Computed properties of Ag2ClI (Amm2)

Ag2ClI was modelled from In2ClI (Amm2; itself made from InI by substitution) by replacing In by Tl, then replacing Tl by Ag.

How was it computed?
We optimised the atoms and lattice with plane-wave rev-vdW-DF2 in VASP, keeping the symmetry.

Computing times, on virtual CPUs of a shared server
Method | k-points | One run
rev-vdW-DF2 (VASP) | 8×9×9 | 2.7 min on 1 CPU
One run is the wall time to compute the 4-atom cell from scratch, at fixed geometry with those k-points, plus any analysis of its bands, orbitals and charges, which differs between methods.

A machine-learned potential finds that this structure, once disturbed, distorts and gains at least 48 meV per atom. The density of states is a broadened average over interpolated bands, and can be 20% or more from the value at the Fermi level itself. The orbitals' densities at the program's own Fermi level add up to more than the rev-vdW-DF2 density of states. Two such values in three are over 10% too low, and some by half. The formation energy's elemental references include the I2 molecule.

Where are the atoms?
The crystal is orthorhombic (Amm2). Its primitive cell in fractional coordinates:
a, b, c = 4.059, 6.365, 6.365 Å; α, β, γ = 35.89°, 90°, 90°
Cl 0.5 0.1148 0.1148
Ag 0 0.6073 0.6073
Ag 0.5 0.4288 0.4288
I 0 0.8491 0.8491

What does the calculation predict?
Property | rev-vdW-DF2
Formation energy (eV/atom) | −0.402
Volume per atom (Å³) | 24.10
Density of states at E_F (states/eV per atom) | 0.03

It has no band gap in rev-vdW-DF2, and the states at the Fermi level are mainly I p and Ag d. Local-orbital LDA in the program SIESTA disagrees on the volume per atom, giving 21.61 Å³.

What is known of its stability?
At 0 K, local-orbital LDA in the program SIESTA finds a vibration that is very soft or unstable.